Hf3Pd (Pm-3n)

Hf3Pd was derived from V3Pd (Pm-3n) by replacing V by Hf.

Method
Structure relaxed by r2SCAN in the program VASP. Also run on that structure: the hybrid HSE06 (VASP) and RPA@r2SCAN (VASP). Relaxed separately: PBEsol (VASP).

Computing times, on virtual CPUs of a shared Intel Xeon server
Method | k-points | One run
r2SCAN (VASP) | 8×8×8 | not given
r2SCAN (GPAW) | 8×8×8 | 11 min on 8 CPUs
PBEsol (VASP) | 8×8×8 | not given
r2SCAN+SOC (VASP) | 8×8×8 | not given
r2SCAN+rVV10 (VASP) | 8×8×8 | not given
SCAN+rVV10 (VASP) | 8×8×8 | not given
HSE06 (VASP) | 8×8×8 | not given
RPA@r2SCAN (VASP) | n/a | not given
One run is the wall time to compute the 8-atom cell from scratch, at fixed geometry with those k-points, plus any analysis of its bands, orbitals and charges, which differs between methods. HSE06 (VASP) takes its exact exchange from every second k-point along each axis. The RPA's time for a cell covers about twenty starts of its program, on the primitive cell and several k-meshes, which count as one run.

The RPA's numerical error is about 5 meV per atom in a crystal with a clear gap and 15 in one without, or at times three times that, so it doesn't resolve smaller differences. HSE06 tends to make a metal's bands too wide and its moments too large, so a GGA is often nearer to measurement. The density of states is a broadened average over interpolated bands, and can be 20% or more from the value at the Fermi level itself.

Structure
data_Hf3Pd
_symmetry_space_group_name_H-M 'Pm-3n'
_symmetry_Int_Tables_number 223
_cell_length_a 5.397
_cell_length_b 5.397
_cell_length_c 5.397
_cell_angle_alpha 90
_cell_angle_beta 90
_cell_angle_gamma 90
loop_
_atom_site_label
_atom_site_fract_x
_atom_site_fract_y
_atom_site_fract_z
Hf1 0 0.5 0.25
Pd1 0 0 0

Properties
Formation energy (eV/atom): r2SCAN gives −0.264, PBEsol gives −0.291, RPA@r2SCAN gives −0.240
Volume per atom (Å³): r2SCAN gives 19.65, PBEsol gives 19.15
Bulk modulus (GPa): r2SCAN gives 136, PBEsol gives 140
Density of states at E_F (states/eV per atom): r2SCAN gives 1.11, HSE06 gives 0.83, PBEsol gives 1.16
Shear modulus (GPa): r2SCAN gives 33, PBEsol gives 37
Debye temperature from elasticity (K): r2SCAN gives 195, PBEsol gives 206
Highest phonon at Γ (cm⁻¹): PBEsol gives 204

It has no band gap in r2SCAN, and the states at the Fermi level are mainly Hf d. It has none in HSE06 either.

Stability
At 0 K, PBEsol finds no imaginary vibration at the zone centre, though the machine-learned potential PET-OMat-S finds a vibration that is very soft or unstable.